Relaxed structures: Hf3ZrTi2N6

One point defect at a time was put into Hf3ZrTi2N6: Zr-on-Hf antisite (site 1 of 2); C interstitial. The perfect cell has 24 atoms. Its lattice was held, and the atoms relaxed.

Hf3ZrTi2N6 (P2/m), relaxed in PBEsol (Quantum ESPRESSO):
{"group": "P2/m", "cell": {"a": 5.432, "b": 3.128, "c": 7.662, "beta": 90.03}, "sites": [["Hf", "1e", 0.5, 0.5, 0], ["Hf", "2m", 0.3285, 0, 0.6606], ["N", "1c", 0, 0, 0.5], ["N", "1h", 0.5, 0.5, 0.5], ["N", "2m", 0.3345, 0, 0.1737], ["N", "2n", 0.1686, 0.5, 0.8271], ["Ti", "2n", 0.1606, 0.5, 0.333], ["Zr", "1a", 0, 0, 0]]}

A neutral Zr-on-Hf antisite (site 1 of 2) in Hf3ZrTi2N6 (P2/m), 24-atom cell, relaxed in PBEsol (Quantum ESPRESSO):
{"group": "C2/m", "cell": {"a": 10.865, "b": 6.257, "c": 9.39, "beta": 125.32}, "sites": [["Hf", "2b", 0, 0.5, 0], ["Hf", "8j", 0.0839, 0.2499, 0.3391], ["N", "4h", 0, 0.2504, 0.5], ["N", "4i", 0.0795, 0.5, 0.827], ["N", "4i", 0.0805, 0, 0.8245], ["N", "4i", 0.25, 0.5, 0.5002], ["N", "8j", 0.172, 0.2534, 0.1762], ["Ti", "4i", 0.1643, 0, 0.6668], ["Ti", "4i", 0.1651, 0.5, 0.6679], ["Zr", "2a", 0, 0, 0], ["Zr", "4e", 0.25, 0.25, 0]]}

A neutral C interstitial in Hf3ZrTi2N6 (P2/m), 24-atom cell, relaxed in PBEsol (Quantum ESPRESSO):
25
Lattice="0 -6.2569 0 5.4323 -3.1285 -0.0013 -0.0018 3.1285 7.6616" pbc="T T T"
Zr 5.348 -6.257 0.111
Hf 2.628 -4.715 0.107
Zr 5.379 -3.128 0.133
Hf 2.628 -1.542 0.107
N 4.422 -7.788 1.44
N 4.422 -4.726 1.44
N 1.744 -3.128 1.386
N 1.788 -6.257 1.468
Ti 0.815 -4.694 2.57
Ti 0.815 -1.563 2.57
Hf 3.548 -3.128 2.654
Hf 3.588 -6.257 2.845
N 0.143 -3.128 3.7
N 2.515 -4.604 3.824
N 2.515 -1.653 3.824
N 5.344 -3.128 3.9
N 3.726 -6.257 5.07
Hf 1.692 -3.128 5.115
Hf 1.649 0 5.141
Ti 4.507 -4.527 5.23
Ti 4.507 -1.73 5.23
N 3.529 -3.128 6.441
N 0.809 -1.565 6.422
C 3.54 0 6.45
N 0.809 1.565 6.422
